Crystal record: MgZnGeSiO6 (Cc)

MgZnGeSiO6 was built from Mg2GeSiO6 (Cc; itself made from MgGeO3 by substitution) by replacing 50% of the Mg by Zn in an ordered pattern.

The geometry is from r2SCAN (VASP, 520 eV cutoff) under symmetry constraints. Single-point runs followed with the hybrid HSE06@PBE (GPAW). Values from PBEsol (VASP) follow a separate relaxation.

Computing times, on virtual CPUs of a shared Intel Xeon server
Method | k-points | One run
r2SCAN (VASP) | 3×3×4 | not given
r2SCAN (GPAW) | 3×3×4 | 15 min on 8 CPUs
PBEsol (VASP) | 3×3×4 | not given
revTPSS (VASP) | 3×3×4 | not given
HSE06@PBE (GPAW) | 2×2×2 | 4.1 min on 4 CPUs
One run is the wall time to compute the 20-atom cell from scratch, at fixed geometry with those k-points, plus any analysis of its bands, orbitals and charges, which differs between methods.

The crystal is monoclinic, Cc (No. 9), with a = 9.730 Å, b = 9.055 Å, c = 5.200 Å, β = 106.7°. Its sites are O 4a (0.352, 0.038, 0.485), 4a (0.138, 0.565, 0.057), 4a (0.379, 0.240, 0.864), 4a (0.116, 0.252, 0.108), 4a (0.124, 0.087, 0.639), 4a (0.386, 0.416, 0.355); Mg 4a (0.002, 0.096, 0.246); Zn 4a (0.005, 0.747, 0.232); Si 4a (0.299, 0.087, 0.746); Ge 4a (0.199, 0.408, 0.268). Mg has 6 O at 2.02 to 2.20 Å; Zn has 5 O at 1.94 to 2.43 Å; Si has 4 O at 1.62 to 1.65 Å.

At 0 K, the machine-learned potential MACE-MPA-0+D3(BJ) finds no imaginary vibration in a supercell of 40 atoms. Its r2SCAN energy of mixing from Mg2GeSiO6 and Zn2GeSiO6 in the Cc structure is −6 meV/atom.

Property | r2SCAN | HSE06@PBE | PBEsol
Band gap (eV) | 3.81 | 5.16 | 3.16
Formation energy (eV/atom) | −2.438 | n/a | −2.277
Volume per atom (Å³) | 10.97 | n/a | 11.16
Harmonic-mean electron mass (m_e) | 0.402 | n/a | 0.383

In r2SCAN the gap is indirect; the valence edge is mainly O p and Zn d.